Crystal record: HfPt4S4Se6 (C2/m)

The starting structure is that of PtSe2 (P-3m1), with 2/5 of the Se replaced by S and 1/5 of the Pt replaced by Hf in one ordered arrangement.

r2SCAN+D3(BJ): meta-GGA DFT (our DFT code), gave the structure
HSE06+D3(BJ): hybrid DFT (our DFT code), at the r2SCAN+D3(BJ) geometry
rVV10: plane-wave DFT (our DFT code), relaxed for itself

Computing times, on virtual CPUs of a shared AMD EPYC server
Method | k-points | One run
r2SCAN+D3(BJ) (our DFT code) | 8×4×8 | 2.3 min on 2 CPUs
r2SCAN+D3(BJ) (VASP) | 8×4×8 | not given
rVV10 (our DFT code) | 8×4×8 | 1.9 min on 2 CPUs
r2SCAN (our DFT code) | 8×4×8 | 77 s on 2 CPUs
HSE06+D3(BJ) (our DFT code) | 4×2×4 | 65 s on 4 CPUs
One run is the wall time to compute the 15-atom cell from scratch, at fixed geometry with those k-points, plus any analysis of its bands, orbitals and charges, which differs between methods. Semilocal runs correct the energies, forces and stresses of HSE06+D3(BJ) (our DFT code) for a coarse k-mesh, and a single run's time leaves them out.

Spin-orbit coupling is left out of the properties listed below, though the crystal holds Pt. The formation energy's elemental references include the S8 molecule. The HSE06+D3(BJ) k-mesh is coarse, which can put its gap about 0.05 eV off. The density of states is a broadened average over interpolated bands, and can be 20% or more from the value at the Fermi level itself.

Band gap (eV): r2SCAN+D3(BJ) gives 0.45, HSE06+D3(BJ) gives 0.79, rVV10 gives 0.00
Formation energy (eV/atom): r2SCAN+D3(BJ) gives −0.721, rVV10 gives −0.618
Volume per atom (Å³): r2SCAN+D3(BJ) gives 21.24, rVV10 gives 21.74
Density of states within 0.4 eV of E_F (states/eV per atom): rVV10 gives 0.16

In r2SCAN+D3(BJ) the gap is indirect; the valence edge is mainly Se p and S p.

The crystal is monoclinic (C2/m). Its primitive cell in POSCAR format:
HfPt4S4Se6
1.0
0 3.6581 0
-2.4472 0 8.0469
10.8399 -1.8291 -0.047
S Se Hf Pt
4 6 1 4
Direct
0.4155 0.4063 0.8311
0.5845 0.5937 0.1689
0.9794 0.7807 0.9589
0.0206 0.2193 0.0411
0.7803 0.1738 0.5606
0.822 0.6176 0.6441
0.178 0.3824 0.3559
0.2197 0.8262 0.4394
0.6154 0.0338 0.2307
0.3846 0.9662 0.7693
0 0.5 0
0.8021 0.8973 0.6042
0.1979 0.1027 0.3958
0.5963 0.3112 0.1926
0.4037 0.6888 0.8074